Crystal record: ZrRuIr6 (P4/mmm)

This crystal was derived from TiRuIr6 (P4/mmm) by replacing Ti by Zr.

Structure relaxed by r2SCAN in our DFT code. Relaxed separately: the hybrid HSE06 (our DFT code) and PBEsol (our DFT code).

Computing times, on virtual CPUs of a shared AMD EPYC server
Method | k-points | One run
r2SCAN (our DFT code) | 8×8×11 | 81 s on 1 CPU
PBEsol (our DFT code) | 8×8×11 | 44 s on 1 CPU
SCAN (VASP) | 8×8×11 | not given
OFR2 (VASP) | 8×8×11 | not given
HSE06 (our DFT code) | 7×7×9 | 40 s on 8 CPUs
One run is the wall time to compute the 8-atom cell from scratch, at fixed geometry with those k-points, plus any analysis of its bands, orbitals and charges, which differs between methods.

The resistivity is only the part that phonons cause in a perfect, ordered crystal, by the Boltzmann equation with harmonic phonons and no thermal expansion. In tests, half of 74 compounds measured 1.1 to 2 times r2SCAN's value, or 1.2 to 2.1 times PBEsol's, in part from their defects. A quarter measured more, carbides often several times as much, and a few about a third less than was computed. Spin-orbit coupling is left out, and can matter with Ir: in tests with Ta, W, Re, Ir and Pt, leaving it out put the resistivity 4 to 36% low. The mean over directions is the inverse of the mean conductivity, and is near a polycrystal's value. HSE06 tends to make a metal's bands too wide and its moments too large, so a GGA is often nearer to measurement.

data_ZrRuIr6
_symmetry_space_group_name_H-M 'P4/mmm'
_symmetry_Int_Tables_number 123
_cell_length_a 5.527
_cell_length_b 5.527
_cell_length_c 3.882
_cell_angle_alpha 90
_cell_angle_beta 90
_cell_angle_gamma 90
loop_
_atom_site_label
_atom_site_fract_x
_atom_site_fract_y
_atom_site_fract_z
Zr1 0 0 0
Ru1 0.5 0.5 0
Ir1 0 0.5 0
Ir2 0.261 0.261 0.5

At 0 K, r2SCAN finds no imaginary vibration in a supercell of 128 atoms.

Formation energy (eV/atom): r2SCAN gives −0.356, HSE06 gives −0.392, PBEsol gives −0.322
Volume per atom (Å³): r2SCAN gives 14.82, HSE06 gives 14.59, PBEsol gives 14.61
Resistivity from phonons at 300 K (mean over directions), in μΩ cm: r2SCAN gives 15.7, PBEsol gives 14.6
Bulk modulus (GPa): PBEsol gives 326

It has no band gap in r2SCAN, and the states at the Fermi level are mainly Ir d and Ru d. It has none in HSE06 either.